Relaxed structures: OsCoSb4

Biaxial strain was applied to OsCoSb4 in the (001) plane. Positive strain is tensile. Indices refer to the conventional cell of the ordered crystal (P2/m). The atoms and the rest of the lattice relaxed, so that the only stress is the imposed one.

OsCoSb4 (P2/m), -1% biaxial strain in the (001) plane, relaxed in LDA (VASP):
{"group": "P2/m", "cell": {"a": 5.684, "b": 3.21, "c": 6.519, "beta": 90.39}, "sites": [["Co", "1a", 0, 0, 0], ["Os", "1h", 0.5, 0.5, 0.5], ["Sb", "2m", 0.1787, 0, 0.6525], ["Sb", "2n", 0.3014, 0.5, 0.136]]}

OsCoSb4 (P2/m), +1% biaxial strain in the (001) plane, relaxed in LDA (VASP):
{"group": "P2/m", "cell": {"a": 5.799, "b": 3.275, "c": 6.462, "beta": 90.24}, "sites": [["Co", "1a", 0, 0, 0], ["Os", "1h", 0.5, 0.5, 0.5], ["Sb", "2m", 0.182, 0, 0.6507], ["Sb", "2n", 0.2988, 0.5, 0.1348]]}

OsCoSb4 (P2/m), +2% biaxial strain in the (001) plane, relaxed in LDA (VASP):
{"group": "P2/m", "cell": {"a": 5.856, "b": 3.307, "c": 6.434, "beta": 90.18}, "sites": [["Co", "1a", 0, 0, 0], ["Os", "1h", 0.5, 0.5, 0.5], ["Sb", "2m", 0.1836, 0, 0.6498], ["Sb", "2n", 0.2976, 0.5, 0.1342]]}

OsCoSb4 (P2/m), +2% biaxial strain in the (001) plane, other dimensions held, relaxed in LDA (VASP):
{"group": "P2/m", "cell": {"a": 5.856, "b": 3.307, "c": 6.49, "beta": 90.32}, "sites": [["Co", "1a", 0, 0, 0], ["Os", "1h", 0.5, 0.5, 0.5], ["Sb", "2m", 0.1836, 0, 0.65], ["Sb", "2n", 0.2982, 0.5, 0.1348]]}
